Relaxed structures: Pb7S6Se

In Pb7S6Se, every Pb atom was replaced by Ge or Sn. Each began in the structure of Pb7S6Se, and the atoms and the lattice relaxed within its symmetry.

Pb7S6Se (R-3), relaxed in PBEsol (VASP):
{"group": "R-3", "cell": {"a": 11.094, "c": 10.277}, "sites": [["Pb", "3a", 0, 0, 0], ["Pb", "18f", 0.0477, 0.8056, 0.6695], ["S", "18f", 0.0487, 0.812, 0.1684], ["Se", "3b", 0, 0, 0.5]]}

Ge7S6Se (R-3), unstable to distortion according to a learned potential, relaxed in PBEsol (VASP):
{"group": "R-3", "cell": {"a": 10.041, "c": 9.301}, "sites": [["Ge", "3a", 0, 0, 0], ["Ge", "18f", 0.0473, 0.8057, 0.6707], ["S", "18f", 0.0486, 0.8119, 0.1681], ["Se", "3b", 0, 0, 0.5]]}

Sn7S6Se (R-3), held on the lattice of Pb7S6Se, relaxed in r2SCAN (VASP):
{"group": "R-3", "cell": {"a": 11.229, "c": 10.404}, "sites": [["S", "18f", 0.0415, 0.8228, 0.1792], ["Se", "3b", 0, 0, 0.5], ["Sn", "3a", 0, 0, 0], ["Sn", "18f", 0.0411, 0.8159, 0.6843]]}

Sn7S6Se (R-3), held on the lattice of Pb7S6Se, relaxed in PBEsol (VASP):
{"group": "R-3", "cell": {"a": 11.094, "c": 10.278}, "sites": [["S", "18f", 0.0475, 0.8134, 0.1705], ["Se", "3b", 0, 0, 0.5], ["Sn", "3a", 0, 0, 0], ["Sn", "18f", 0.045, 0.8065, 0.6736]]}
